SnReF6 (R-3)

This crystal was built from PbReF6 (R-3) by replacing Pb by Sn.

Method
GPAW relaxed the cell in PBEsol, with GPAW's PBE PAW data sets, plane waves to 600 eV, Gaussian smearing of 0.02 eV. That geometry also served for the hybrid HSE06 (VASP) and r2SCAN (GPAW). A copy was also relaxed with the machine-learned potential SevenNet-l3i5.

Computing times, on virtual CPUs of a shared Intel Xeon server
Method | k-points | One run
PBEsol (GPAW) | 6×6×6 | 1.7 min on 6 CPUs
r2SCAN (GPAW) | 6×6×6 | 5.6 min on 8 CPUs
HSE06 (VASP) | 3×3×3 | not given
SevenNet-l3i5 | n/a | under 1 s on 1 CPU
One run is the wall time to compute the 8-atom cell from scratch, at fixed geometry with those k-points, plus any analysis of its bands, orbitals and charges, which differs between methods. Semilocal runs correct the energies, forces and stresses of HSE06 (VASP) for a coarse k-mesh, and a single run's time leaves them out.

Spin-orbit coupling is left out of the properties listed below, though the crystal holds Re. The HSE06 k-mesh is coarse, which can put its gap about 0.05 eV off. The spins were started parallel, and another order may lie lower.

Properties
Band gap (eV): PBEsol gives 1.28, HSE06 gives 3.55, r2SCAN gives 2.29
Formation energy (eV/atom): PBEsol gives −2.075, SevenNet-l3i5 gives −2.117
Spin moment per atom (μB): PBEsol gives 0.37, HSE06 gives 0.38, r2SCAN gives 0.38
Volume per atom (Å³): PBEsol gives 16.87, SevenNet-l3i5 gives 17.74
Bulk modulus (GPa): SevenNet-l3i5 gives 7
Harmonic-mean electron mass (m_e): PBEsol gives 1.913, HSE06 gives 1.988, r2SCAN gives 2.044
Harmonic-mean hole mass (m_e): PBEsol gives 2.63, HSE06 gives 2.48, r2SCAN gives 2.61

In PBEsol the valence edge is mainly Re d and F p; the conduction edge is mainly Re d.

Stability
At 0 K, SevenNet-l3i5 finds it unstable, with imaginary vibration in a supercell of 64 atoms (down to 88i cm⁻¹).

Structure
The crystal is trigonal, R-3 (No. 148, hexagonal axes), with a = 5.507 Å, c = 15.420 Å. Its sites are F 18f (0.0383, 0.3870, 0.2414); Re 3b (0, 0, 1/2); Sn 3a (0, 0, 0). Re has 6 F at 1.96 Å; Sn has 6 F at 2.38 Å.